Relaxed structures: Ti2NbTe4

Biaxial strain was applied to Ti2NbTe4 in the (001) plane. Positive strain is tensile. Indices refer to the conventional cell of the ordered crystal (C2/m). The atoms and the rest of the lattice relaxed, so that the only stress is the imposed one.

Ti2NbTe4 (C2/m), +0.75% biaxial strain in the (001) plane, spin-polarized, relaxed in PBEsol (GPAW):
{"group": "C2/m", "cell": {"a": 14.383, "b": 3.685, "c": 6.945, "beta": 117.94}, "sites": [["Nb", "2a", 0, 0, 0], ["Te", "4i", 0.1058, 0, 0.4491], ["Te", "4i", 0.1377, 0.5, 0.9574], ["Ti", "4i", 0.2485, 0, 0.2989]]}

Ti2NbTe4 (C2/m), +1.5% biaxial strain in the (001) plane, spin-polarized, relaxed in PBEsol (GPAW):
{"group": "C2/m", "cell": {"a": 14.49, "b": 3.713, "c": 6.923, "beta": 118.04}, "sites": [["Nb", "2a", 0, 0, 0], ["Te", "4i", 0.107, 0, 0.4506], ["Te", "4i", 0.137, 0.5, 0.9577], ["Ti", "4i", 0.2482, 0, 0.2981]]}

Ti2NbTe4 (C2/m), +2.25% biaxial strain in the (001) plane, spin-polarized, relaxed in PBEsol (GPAW):
{"group": "C2/m", "cell": {"a": 14.597, "b": 3.74, "c": 6.903, "beta": 118.16}, "sites": [["Nb", "2a", 0, 0, 0], ["Te", "4i", 0.1083, 0, 0.4522], ["Te", "4i", 0.1362, 0.5, 0.9578], ["Ti", "4i", 0.2477, 0, 0.2971]]}

Ti2NbTe4 (C2/m), +2.25% biaxial strain in the (001) plane, other dimensions held, spin-polarized, relaxed in PBEsol (GPAW):
{"group": "C2/m", "cell": {"a": 14.597, "b": 3.74, "c": 7.004, "beta": 118.42}, "sites": [["Nb", "2a", 0, 0, 0], ["Te", "4i", 0.1081, 0, 0.4494], ["Te", "4i", 0.1368, 0.5, 0.9592], ["Ti", "4i", 0.2479, 0, 0.2977]]}
